Relaxed structures from a DFT study of H on O's site in CeO2 (Fm-3m)

They can include metastable forms and reference structures, such as a clean host or a free molecule. Learned potentials proposed many of the starting structures, and made any amorphous part.

A periodic cell (Ce20HO39, net moment 1 μB), relaxed in HSE06:
60
Lattice="-2.7188 5.4377 8.1565 8.1565 5.4377 2.7188 -8.1565 5.4377 -2.7188" pbc="T T T"
H -6.841 6.842 -1.41
Ce -2.7 2.716 -0.008
Ce -5.406 5.402 0.025
Ce -2.739 8.15 0.007
O 1.368 6.776 1.349
O -6.859 6.858 1.316
O 1.302 9.527 1.298
O -4.026 4.022 1.407
O 1.371 3.99 1.351
O -1.348 4.099 1.355
O -4.025 6.835 1.412
O -1.333 6.8 1.373
O -4.109 9.517 1.355
O -1.408 9.507 1.351
Ce -2.722 5.45 2.726
Ce 2.726 5.439 2.711
Ce -5.443 8.17 2.708
Ce -0.001 8.157 2.72
Ce -2.721 10.872 2.714
Ce -0.047 2.776 2.763
O -9.524 9.513 4.037
O -1.366 4.089 4.065
O 1.341 4.116 4.087
O -4.079 6.809 4.093
O -1.352 6.815 4.124
O 1.382 6.795 4.05
O 4.124 6.773 4.063
O 6.904 6.795 4.079
O -6.811 9.534 4.067
O -4.088 9.519 4.079
O -1.383 9.532 4.057
O 1.307 9.468 4.129
O -4.091 12.234 4.076
O -1.401 12.247 4.085
Ce 0.008 5.454 5.445
Ce -2.721 8.166 5.445
Ce 2.733 8.155 5.425
Ce -5.445 10.874 5.43
Ce -0.011 10.889 5.414
Ce -2.738 13.588 5.434
O -6.832 12.288 6.733
O -4.088 6.786 6.788
O 1.364 6.813 6.752
O -6.726 9.462 6.751
O -4.039 9.51 6.797
O -1.337 9.534 6.767
O 1.37 9.535 6.81
O 4.077 9.526 6.817
O -4.101 12.219 6.807
O -1.372 12.241 6.795
O 1.355 12.25 6.769
O -1.36 6.802 6.901
Ce 0.058 8.213 8.106
Ce 2.716 10.893 8.146
Ce 0 13.595 8.143
Ce -2.717 10.874 8.156
O 1.375 9.546 9.516
O 4.079 9.503 9.522
O 1.353 12.233 9.5
Ce 5.391 10.818 10.827

A periodic cell (Ce20HO39, charge +3), relaxed in DD-RSH-CAM:
60
Lattice="-2.7188 5.4377 8.1565 8.1565 5.4377 2.7188 -8.1565 5.4377 -2.7188" pbc="T T T"
O -4.073 4.077 -1.327
O -4.312 6.823 -1.341
Ce -2.688 2.732 -0.025
Ce -0.034 5.45 0.028
Ce -0.235 10.674 -0.007
Ce -5.367 5.324 0.116
Ce -2.807 8.118 0.05
O -6.827 6.804 1.109
O 1.36 4.004 1.376
O -4.073 4.083 1.384
O -1.392 4.077 1.362
O 4.099 4.152 1.383
O -4.08 6.788 1.395
O 1.368 6.843 1.367
O -1.458 9.445 1.36
O -4.146 9.525 1.367
O 1.311 9.674 1.395
O -1.348 6.77 1.478
Ce 2.736 5.485 2.726
Ce -5.47 8.186 2.688
Ce -2.746 10.908 2.728
Ce -0.122 2.827 2.802
Ce -2.73 5.462 2.767
Ce 0.001 8.157 2.775
O -1.389 9.584 4.037
O -1.354 4.125 4.069
O 1.311 4.112 4.129
O 1.378 6.784 4.063
O 4.134 6.812 4.063
O 6.941 6.761 4.107
O -4.111 6.853 4.062
O -9.576 9.459 4.062
O -4.116 9.545 4.083
O 1.351 9.487 4.13
O -6.838 9.597 4.115
O -4.094 12.239 4.098
O -1.401 12.296 4.117
O -1.354 6.854 4.325
H -8.666 11.425 5.283
Ce 0.067 5.422 5.414
Ce -2.815 8.293 5.366
Ce -0.044 10.915 5.393
Ce 2.74 8.155 5.464
Ce -5.491 10.917 5.458
Ce -2.761 13.583 5.467
O -1.34 9.444 6.748
O 1.305 12.323 6.688
O -3.993 6.807 6.774
O 1.374 6.892 6.773
O -4.086 9.55 6.796
O 4.096 9.546 6.814
O 1.398 9.638 6.81
O -1.423 12.177 6.821
O -4.195 12.236 6.864
O -1.15 6.583 7.604
Ce 0.16 8.432 8.135
Ce 2.747 10.964 8.125
Ce -0.028 13.602 8.137
O 4.006 9.494 9.515
O 1.39 12.27 9.468

A periodic cell (Ce20HO39, charge +2, net moment 1 μB), relaxed in DD-RSH-CAM:
60
Lattice="-2.7188 5.4377 8.1565 8.1565 5.4377 2.7188 -8.1565 5.4377 -2.7188" pbc="T T T"
H -6.798 6.8 -1.369
O -4.303 6.797 -1.357
O -4.029 4.05 -1.337
Ce -2.674 2.707 -0.03
Ce -0.021 5.445 0
Ce -2.765 8.144 0.023
Ce -5.342 5.324 0.093
O -6.803 6.805 1.132
O -1.411 9.487 1.331
O 1.36 3.946 1.356
O -4.066 4.053 1.369
O -1.381 4.106 1.368
O -4.058 6.779 1.385
O -1.345 6.802 1.404
O 1.359 6.8 1.356
O -4.113 9.502 1.35
O 1.358 9.654 1.356
Ce 2.739 5.445 2.712
Ce -2.717 5.468 2.748
Ce -5.431 8.178 2.701
Ce 0.003 8.155 2.736
Ce -2.705 10.859 2.722
Ce -0.096 2.838 2.811
O 4.181 6.773 4.049
O -1.354 9.535 4.041
O -1.373 4.109 4.087
O 1.333 4.113 4.126
O -4.078 6.817 4.075
O 1.408 6.798 4.06
O 7.022 6.796 4.069
O -9.528 9.494 4.053
O -6.802 9.535 4.109
O -4.078 9.519 4.075
O 1.371 9.494 4.097
O -4.079 12.221 4.075
O -1.388 12.258 4.096
O -1.333 6.826 4.179
Ce 2.751 8.132 5.433
Ce -2.726 8.179 5.448
Ce -5.452 10.86 5.428
Ce -0.027 10.893 5.389
Ce -2.751 13.57 5.436
Ce 0.026 5.455 5.48
O -1.334 9.55 6.744
O 1.333 12.265 6.692
O -4.1 6.78 6.766
O 1.387 6.821 6.773
O -4.045 9.502 6.799
O 1.373 9.548 6.781
O 4.078 9.519 6.794
O -4.181 12.211 6.82
O -1.408 12.236 6.808
O -1.354 6.803 7.019
Ce 0.096 8.277 8.057
Ce 2.717 10.906 8.121
Ce -0.003 13.593 8.133
O 1.381 9.544 9.5
O 4.066 9.49 9.499
O 1.344 12.24 9.464
Ce 5.341 10.761 10.776

A periodic cell (Ce20HO39, charge +1), relaxed in DD-RSH-CAM:
60
Lattice="-2.7188 5.4377 8.1565 8.1565 5.4377 2.7188 -8.1565 5.4377 -2.7188" pbc="T T T"
H -6.796 6.801 -1.362
O -4.185 6.795 -1.36
O -4.057 4.064 -1.35
Ce -2.698 2.713 -0.016
Ce -5.394 5.386 0.044
Ce -0.009 5.442 -0.001
Ce -2.741 8.15 0.01
O -6.802 6.804 1.248
O -1.382 9.502 1.343
O 1.36 4.005 1.355
O -4.08 4.077 1.353
O -1.374 4.093 1.364
O -4.069 6.787 1.372
O -1.354 6.801 1.38
O 1.359 6.801 1.356
O -4.096 9.51 1.352
O 1.359 9.595 1.356
Ce 2.728 5.443 2.714
Ce -2.717 5.454 2.732
Ce -5.438 8.169 2.707
Ce 0.002 8.158 2.725
Ce -2.711 10.869 2.717
Ce -0.047 2.776 2.76
O -1.356 4.086 4.072
O 1.346 4.099 4.096
O -4.079 6.81 4.075
O -1.346 6.81 4.126
O 1.384 6.8 4.069
O 4.129 6.79 4.063
O 6.905 6.796 4.071
O -9.523 9.507 4.061
O -6.8 9.528 4.091
O -4.079 9.518 4.075
O -1.356 9.528 4.058
O 1.366 9.507 4.089
O -4.079 12.228 4.075
O -1.375 12.25 4.085
Ce 2.736 8.148 5.433
Ce -2.719 8.168 5.443
Ce -5.446 10.869 5.433
Ce -0.013 10.887 5.413
Ce -2.735 13.585 5.436
Ce 0.013 5.449 5.455
O 1.347 12.249 6.743
O -4.089 6.787 6.779
O 1.375 6.812 6.783
O -4.061 9.51 6.797
O -1.346 9.537 6.772
O 1.356 9.524 6.796
O 4.078 9.519 6.795
O -4.129 12.227 6.806
O -1.383 12.237 6.799
O -1.357 6.802 6.9
Ce 0.047 8.213 8.107
Ce 2.716 10.891 8.137
Ce -0.003 13.595 8.143
O 1.371 9.529 9.506
O 4.08 9.514 9.516
O 1.353 12.238 9.488
Ce 5.393 10.823 10.825

A periodic cell (Ce20HO39, net moment 1 μB), relaxed in DD-RSH-CAM:
60
Lattice="-2.7188 5.4377 8.1565 8.1565 5.4377 2.7188 -8.1565 5.4377 -2.7188" pbc="T T T"
H -6.829 6.828 -1.397
Ce -2.701 2.719 -0.009
Ce -5.415 5.405 0.021
Ce -2.738 8.149 0.009
O -1.349 4.105 1.348
O 1.37 6.762 1.349
O -6.87 6.875 1.334
O -1.419 9.51 1.35
O 1.283 9.501 1.287
O -4.017 4.018 1.42
O 1.373 3.985 1.353
O -4.017 6.846 1.412
O -1.331 6.8 1.376
O -4.115 9.518 1.356
Ce 2.726 5.442 2.711
Ce -2.726 5.451 2.723
Ce -5.445 8.17 2.71
Ce 0 8.154 2.717
Ce -2.721 10.867 2.715
Ce -0.054 2.781 2.765
O 1.384 6.806 4.048
O -9.52 9.52 4.028
O -1.368 4.077 4.055
O 1.337 4.125 4.087
O -4.078 6.811 4.092
O -1.349 6.803 4.124
O 4.123 6.774 4.065
O 6.9 6.796 4.079
O -6.807 9.526 4.069
O -4.088 9.523 4.079
O -1.381 9.522 4.057
O 1.302 9.478 4.132
O -4.096 12.24 4.074
O -1.407 12.239 4.085
Ce 0.012 5.45 5.447
Ce -2.719 8.167 5.443
Ce 2.734 8.153 5.423
Ce -5.444 10.875 5.434
Ce -0.014 10.893 5.412
Ce -2.736 13.582 5.437
O 1.359 6.803 6.748
O -6.719 9.463 6.748
O -6.817 12.296 6.725
O -4.094 6.789 6.785
O -4.036 9.509 6.795
O -1.336 9.542 6.765
O 1.369 9.523 6.814
O 4.077 9.529 6.823
O -4.091 12.221 6.807
O -1.366 12.247 6.796
O 1.358 12.239 6.78
O -1.363 6.808 6.896
Ce 0.062 8.217 8.1
Ce 2.715 10.899 8.146
Ce 0 13.589 8.144
Ce -2.716 10.879 8.156
O 1.379 9.549 9.518
O 4.087 9.511 9.524
O 1.351 12.237 9.505
Ce 5.388 10.815 10.82
